Crystal record: Cd5ZnS4Te2 (P3m1)

The starting structure is that of CdS (P6_3mc), with 1/3 of the S replaced by Te and 1/6 of the Cd replaced by Zn in one ordered arrangement.

The geometry is from PBEsol (VASP, 450 eV cutoff) under symmetry constraints. Values from the hybrid HSE06 (VASP) and the machine-learned potential PET-MAD-S 1.6+D3(BJ) follow a separate relaxation.

Computing times, on virtual CPUs of a shared Intel Xeon server
Method | k-points | One run
PBEsol (VASP) | 7×7×1 | not given
r2SCAN (GPAW) | 7×7×1 | 1.8 min on 8 CPUs
Hartree-Fock (VASP) | 4×4×1 | not given
HSE06 (VASP) | 4×4×1 | not given
PET-MAD-S 1.6+D3(BJ) | n/a | under 1 s on 1 CPU
One run is the wall time to compute the 12-atom cell from scratch, at fixed geometry with those k-points, plus any analysis of its bands, orbitals and charges, which differs between methods. Semilocal runs correct the energies, forces and stresses of HSE06 (VASP) for a coarse k-mesh, and a single run's time leaves them out.

Spin-orbit coupling is left out of the properties listed below, though the crystal holds Te. The formation energy's elemental references include the S8 molecule. The HSE06 k-mesh is coarse, which can put its gap about 0.1 eV off.

The crystal is trigonal (P3m1). Its primitive cell in extended XYZ format, in Å:
12
Lattice="4.2125 0 0 -2.1062 3.6481 0 0 0 20.883" pbc="T T T"
S 0 0 6.332
S 2.106 1.216 3.024
S 0 0 12.546
S 2.106 1.216 9.649
Zn 0 0 10.22
Cd 0 0 3.805
Cd 2.106 1.216 0.522
Cd 2.106 1.216 7.113
Cd 0 0 17.379
Cd 2.106 1.216 13.306
Te 0 0 20.146
Te 2.106 1.216 16.12

Property | PBEsol | HSE06 | PET-MAD-S 1.6+D3(BJ)
Band gap (eV) | 0.00 | 0.76 | n/a
Formation energy (eV/atom) | −0.497 | −0.652 | −0.711
Volume per atom (Å³) | 26.74 | 27.59 | 26.85
Bulk modulus (GPa) | 53 | n/a | 54
Harmonic-mean electron mass (m_e) | n/a | 0.145 | n/a

It has no band gap in PBEsol. Hartree-Fock typically makes a semiconductor's gap 5.9 eV too wide. Hartree-Fock in the program VASP disagrees on the band gap, giving 6.22 eV. GAM in the program VASP disagrees on the volume per atom, giving 29.54 Å³.

At 0 K, PBEsol finds no imaginary vibration at the zone centre.